Relaxed structures: Ga2AsSb

One point defect at a time was put into Ga2AsSb: Ga vacancy; As-on-Ga antisite; As vacancy. The perfect cell has 32 atoms. Its lattice was held, and the atoms relaxed.

Ga2AsSb (P-4m2), relaxed in r2SCAN (VASP):
{"group": "P-4m2", "cell": {"a": 4.177, "c": 5.901}, "sites": [["As", "1c", 0.5, 0.5, 0.5], ["Ga", "2g", 0, 0.5, 0.2673], ["Sb", "1a", 0, 0, 0]]}

A neutral Ga vacancy in Ga2AsSb (P-4m2), 32-atom cell, relaxed in r2SCAN (VASP):
{"group": "Fmm2", "cell": {"a": 16.707, "b": 16.707, "c": 11.803}, "sites": [["As", "8c", 0, 0.1186, 0.617], ["As", "8c", 0, 0.1258, 0.12], ["As", "16e", 0.2483, 0.1247, 0.6281], ["Ga", "4a", 0, 0, 0.0051], ["Ga", "8b", 0.25, 0.25, 0.0096], ["Ga", "8c", 0, 0.2458, 0.5134], ["Ga", "8d", 0.2383, 0, 0.5113], ["Ga", "16e", 0.1201, 0.1265, 0.7395], ["Ga", "16e", 0.1223, 0.1222, 0.2408], ["Sb", "8d", 0.0973, 0, 0.3806], ["Sb", "8d", 0.1316, 0, 0.8738], ["Sb", "16e", 0.1241, 0.2484, 0.3755]]}

A neutral Ga vacancy in Ga2AsSb (P-4m2), 32-atom cell, relaxed in PBEsol (VASP):
{"group": "Fmm2", "cell": {"a": 16.67, "b": 16.67, "c": 11.779}, "sites": [["As", "8c", 0, 0.1153, 0.612], ["As", "8c", 0, 0.1256, 0.1219], ["As", "16e", 0.2485, 0.1245, 0.6281], ["Ga", "4a", 0, 0, 0.0057], ["Ga", "8b", 0.25, 0.25, 0.0093], ["Ga", "8c", 0, 0.246, 0.5145], ["Ga", "8d", 0.2388, 0, 0.5097], ["Ga", "16e", 0.1194, 0.1261, 0.7374], ["Ga", "16e", 0.1229, 0.1207, 0.2427], ["Sb", "8d", 0.0968, 0, 0.3859], ["Sb", "8d", 0.131, 0, 0.8736], ["Sb", "16e", 0.1237, 0.2489, 0.3749]]}

A neutral As-on-Ga antisite in Ga2AsSb (P-4m2), 32-atom cell, relaxed in r2SCAN (VASP):
{"group": "Fmm2", "cell": {"a": 16.707, "b": 16.707, "c": 11.803}, "sites": [["As", "4a", 0, 0, 0.518], ["As", "8c", 0, 0.1211, 0.1245], ["As", "8c", 0, 0.1394, 0.6274], ["As", "16e", 0.2492, 0.1248, 0.1253], ["Ga", "4a", 0, 0, 0.0063], ["Ga", "8b", 0.25, 0.25, 0.0099], ["Ga", "8c", 0, 0.2423, 0.0076], ["Ga", "8d", 0.2496, 0, 0.0086], ["Ga", "16e", 0.1239, 0.1259, 0.241], ["Ga", "16e", 0.1252, 0.1271, 0.7402], ["Sb", "8d", 0.1248, 0, 0.3733], ["Sb", "8d", 0.1249, 0, 0.8712], ["Sb", "16e", 0.1256, 0.25, 0.8761]]}

A neutral As-on-Ga antisite in Ga2AsSb (P-4m2), 32-atom cell, relaxed in PBEsol (VASP):
{"group": "Fmm2", "cell": {"a": 16.67, "b": 16.67, "c": 11.779}, "sites": [["As", "4a", 0, 0, 0.5175], ["As", "8c", 0, 0.1214, 0.1245], ["As", "8c", 0, 0.138, 0.6273], ["As", "16e", 0.2493, 0.1248, 0.1253], ["Ga", "4a", 0, 0, 0.0064], ["Ga", "8b", 0.25, 0.25, 0.01], ["Ga", "8c", 0, 0.2429, 0.0074], ["Ga", "8d", 0.2498, 0, 0.0089], ["Ga", "16e", 0.1239, 0.126, 0.2409], ["Ga", "16e", 0.1253, 0.1269, 0.7405], ["Sb", "8d", 0.1252, 0, 0.3728], ["Sb", "8d", 0.1252, 0, 0.8717], ["Sb", "16e", 0.1256, 0.25, 0.876]]}

A neutral As vacancy in Ga2AsSb (P-4m2), 32-atom cell, relaxed in r2SCAN (VASP):
{"group": "I-42m", "cell": {"a": 11.813, "c": 11.803}, "sites": [["As", "2a", 0, 0, 0], ["As", "4c", 0, 0.5, 0], ["As", "8i", 0.2475, 0.2475, 0.0008], ["Ga", "8i", 0.1196, 0.1196, 0.4025], ["Ga", "8i", 0.1236, 0.1236, 0.8798], ["Ga", "16j", 0.1248, 0.3727, 0.118], ["Sb", "16j", 0.0018, 0.246, 0.2567]]}

A neutral As vacancy in Ga2AsSb (P-4m2), 32-atom cell, relaxed in PBEsol (VASP):
{"group": "I-42m", "cell": {"a": 11.787, "c": 11.779}, "sites": [["As", "2a", 0, 0, 0], ["As", "4c", 0, 0.5, 0], ["As", "8i", 0.2482, 0.2482, 0.0004], ["Ga", "8i", 0.1145, 0.1145, 0.4101], ["Ga", "8i", 0.1238, 0.1238, 0.8788], ["Ga", "16j", 0.1255, 0.3726, 0.1185], ["Sb", "16j", 0.0035, 0.2444, 0.2584]]}
